Relaxed structures: In8Te2Se3S3

In a sheet of In8Te2Se3S3, one Se atom in 6 (site 3 of 3) was replaced by N or As. All runs used one cell of 32 atoms, in which the atoms and the in-plane lattice relaxed.

A sheet of In8Te2Se3S3, relaxed in r2SCAN+rVV10:
32
Lattice="-13.9098 0 0 0 -8.0634 0 0 0 18.6966" pbc="T T F"
Se -12.764 -6.048 6.505
Se -12.764 -2.016 6.505
S -2.405 -4.032 6.726
S -2.405 0 6.726
S -5.833 -6.048 6.826
S -9.239 -4.032 6.777
S -5.833 -2.016 6.826
S -9.239 0 6.777
In -0.063 -4.032 7.748
In -0.063 0 7.748
In -10.432 -6.048 7.811
In -10.432 -2.016 7.811
In -3.502 -6.048 7.861
In -6.962 -4.032 7.926
In -3.502 -2.016 7.861
In -6.962 0 7.926
In -0.028 -4.032 10.528
In -0.028 0 10.528
In -10.54 -6.048 10.591
In -3.414 -6.048 10.646
In -10.54 -2.016 10.591
In -3.414 -2.016 10.646
In -6.98 -4.032 10.713
In -6.98 0 10.713
Se -12.857 -6.048 11.825
Se -12.857 -2.016 11.825
Se -2.259 -4.032 11.89
Se -2.259 0 11.89
Te -5.738 -6.048 12.208
Te -9.395 -4.032 12.15
Te -5.738 -2.016 12.208
Te -9.395 0 12.15

N substituting for Se (site 3 of 3) in a sheet of In8Te2Se3S3, 1 in 6, spin-polarized, relaxed in r2SCAN:
32
Lattice="-13.8568 0 0 0 -8.0612 0 0 0 18.6966" pbc="T T F"
Se -12.708 -2.015 6.445
Se -12.716 -6.046 6.509
S -9.184 -4.027 6.768
S -2.41 -4.029 6.762
S -9.184 -0.003 6.768
S -2.41 -0.001 6.762
S -5.798 -6.046 6.92
S -5.811 -2.015 6.864
In -0.05 -4.008 7.739
In -0.05 -0.022 7.739
In -10.371 -6.046 7.793
In -10.395 -2.015 7.796
In -3.461 -6.046 7.938
In -3.493 -2.015 7.911
In -6.943 -4.019 7.98
In -6.943 -0.012 7.98
In -13.797 -3.864 10.548
In -13.797 -0.167 10.548
In -10.49 -6.046 10.575
In -10.709 -2.015 10.599
In -3.307 -6.046 10.735
In -3.412 -2.015 10.709
In -6.998 -4.001 10.778
In -6.998 -0.03 10.778
N -12.806 -2.015 11.031
Se -12.828 -6.046 11.745
Se -2.162 -3.982 11.944
Se -2.162 -0.048 11.944
Te -5.715 -6.046 12.226
Te -9.461 -3.997 12.168
Te -9.461 -0.034 12.168
Te -5.725 -2.015 12.297

N substituting for Se (site 3 of 3) in a sheet of In8Te2Se3S3, 1 in 6, spin-polarized, relaxed in PBEsol:
32
Lattice="-13.7376 0 0 0 -7.9864 0 0 0 18.6966" pbc="T T F"
Se -12.607 -5.99 6.518
Se -12.599 -1.997 6.491
S -9.101 -3.989 6.75
S -2.391 -3.993 6.756
S -5.758 -1.997 6.84
S -9.101 -0.004 6.75
S -2.391 -0.001 6.756
S -5.746 -5.99 6.893
In -10.273 -5.99 7.797
In -0.06 -3.982 7.775
In -10.285 -1.997 7.822
In -0.06 -0.011 7.775
In -3.437 -5.99 7.945
In -3.464 -1.997 7.919
In -6.879 -3.981 7.974
In -6.879 -0.012 7.974
In -10.386 -5.99 10.556
In -13.675 -3.812 10.569
In -10.631 -1.997 10.602
In -13.675 -0.181 10.569
In -3.285 -5.99 10.718
In -6.94 -3.962 10.749
In -3.39 -1.997 10.695
In -6.94 -0.032 10.749
N -12.694 -1.997 11.056
Se -12.705 -5.99 11.747
Se -2.158 -3.949 11.951
Se -2.158 -0.045 11.951
Te -5.676 -5.99 12.209
Te -9.369 -3.96 12.161
Te -9.369 -0.033 12.161
Te -5.683 -1.997 12.285

N substituting for Se (site 3 of 3) in a sheet of In8Te2Se3S3, 1 in 6, spin-polarized, relaxed in r2SCAN+rVV10:
32
Lattice="-13.7621 0 0 0 -8.0077 0 0 0 18.6966" pbc="T T F"
Se -12.63 -6.006 6.503
Se -12.622 -2.002 6.451
S -9.121 -4 6.758
S -2.394 -4.003 6.755
S -9.121 -0.004 6.758
S -2.394 -0.001 6.755
S -5.758 -6.006 6.912
S -5.772 -2.002 6.854
In -10.302 -6.006 7.794
In -0.05 -3.985 7.75
In -10.321 -2.002 7.802
In -0.05 -0.018 7.75
In -3.436 -6.006 7.946
In -3.468 -2.002 7.916
In -6.896 -3.991 7.983
In -6.896 -0.013 7.983
In -13.705 -3.845 10.547
In -13.705 -0.159 10.547
In -10.414 -6.006 10.566
In -10.626 -2.002 10.591
In -3.284 -6.006 10.732
In -3.392 -2.002 10.704
In -6.952 -3.972 10.77
In -6.952 -0.032 10.77
N -12.716 -2.002 11.03
Se -12.735 -6.006 11.758
Se -2.149 -3.955 11.954
Se -2.149 -0.049 11.954
Te -5.679 -6.006 12.226
Te -9.397 -3.971 12.173
Te -9.397 -0.032 12.173
Te -5.687 -2.002 12.301

As substituting for Se (site 3 of 3) in a sheet of In8Te2Se3S3, 1 in 6, relaxed in r2SCAN:
32
Lattice="-14.0147 0 0 0 -8.0195 0 0 0 18.6966" pbc="T T F"
Se -12.866 -6.015 6.519
Se -12.859 -2.005 6.512
S -9.305 -4.008 6.75
S -2.404 -4.008 6.72
S -9.305 -0.002 6.75
S -2.404 -0.002 6.72
S -5.859 -6.015 6.79
S -5.858 -2.005 6.794
In -10.515 -6.015 7.77
In -3.518 -6.015 7.834
In -0.059 -4.006 7.798
In -10.515 -2.005 7.813
In -3.519 -2.005 7.843
In -0.059 -0.004 7.798
In -7.017 -8.018 7.865
In -7.017 -4.011 7.865
In -10.663 -6.015 10.563
In -3.421 -6.015 10.625
In -13.994 -3.9 10.599
In -10.812 -2.005 10.595
In -3.427 -2.005 10.64
In -13.994 -0.11 10.599
In -7.046 -4.007 10.659
In -7.046 -0.003 10.659
Se -12.943 -6.015 11.829
Se -2.289 -8.013 11.9
Se -2.289 -4.016 11.9
Te -9.437 -4.002 12.143
As -12.933 -2.005 12.082
Te -9.437 -0.008 12.143
Te -5.793 -6.015 12.192
Te -5.79 -2.005 12.193

As substituting for Se (site 3 of 3) in a sheet of In8Te2Se3S3, 1 in 6, relaxed in PBEsol:
32
Lattice="-13.8506 0 0 0 -7.923 0 0 0 18.6966" pbc="T T F"
Se -12.722 -5.942 6.518
Se -12.716 -1.981 6.504
S -9.201 -3.959 6.733
S -2.369 -3.96 6.715
S -9.201 -0.003 6.733
S -2.369 -0.002 6.715
S -5.785 -5.942 6.766
S -5.784 -1.981 6.77
In -10.397 -5.942 7.783
In -3.475 -5.942 7.847
In -0.057 -3.956 7.827
In -10.401 -1.981 7.819
In -0.057 -0.006 7.827
In -6.934 -3.962 7.861
In -3.475 -1.981 7.856
In -6.934 0.001 7.861
In -10.538 -5.942 10.554
In -3.384 -5.942 10.617
In -6.966 -3.958 10.631
In -13.82 -3.842 10.605
In -10.694 -1.981 10.578
In -3.387 -1.981 10.63
In -13.82 -0.119 10.605
In -6.966 -0.004 10.631
Se -2.264 -7.917 11.918
Se -12.788 -5.942 11.857
Se -2.264 -3.968 11.918
Te -9.322 -3.947 12.14
As -12.771 -1.981 12.125
Te -9.322 -0.015 12.14
Te -5.736 -5.942 12.189
Te -5.729 -1.981 12.189

As substituting for Se (site 3 of 3) in a sheet of In8Te2Se3S3, 1 in 6, relaxed in r2SCAN+rVV10:
32
Lattice="-13.9063 0 0 0 -7.9594 0 0 0 18.6966" pbc="T T F"
Se -12.771 -5.97 6.513
Se -12.764 -1.99 6.509
S -9.236 -3.977 6.74
S -2.382 -3.978 6.713
S -9.236 -0.003 6.74
S -2.382 -0.002 6.713
S -5.812 -5.97 6.776
S -5.811 -1.99 6.78
In -10.439 -5.97 7.776
In -3.49 -5.97 7.84
In -0.059 -3.977 7.811
In -10.438 -1.99 7.816
In -3.49 -1.99 7.85
In -0.059 -0.003 7.811
In -6.962 -3.98 7.866
In -6.962 0.001 7.866
In -10.582 -5.97 10.558
In -3.394 -5.97 10.62
In -6.992 -3.976 10.648
In -13.88 -3.866 10.599
In -10.729 -1.99 10.587
In -3.401 -1.99 10.635
In -13.88 -0.113 10.599
In -6.992 -0.004 10.648
Se -12.843 -5.97 11.845
Se -2.272 -7.953 11.91
Se -2.272 -3.986 11.91
Te -9.363 -3.97 12.146
As -12.829 -1.99 12.099
Te -9.363 -0.009 12.146
Te -5.75 -5.97 12.194
Te -5.747 -1.99 12.196
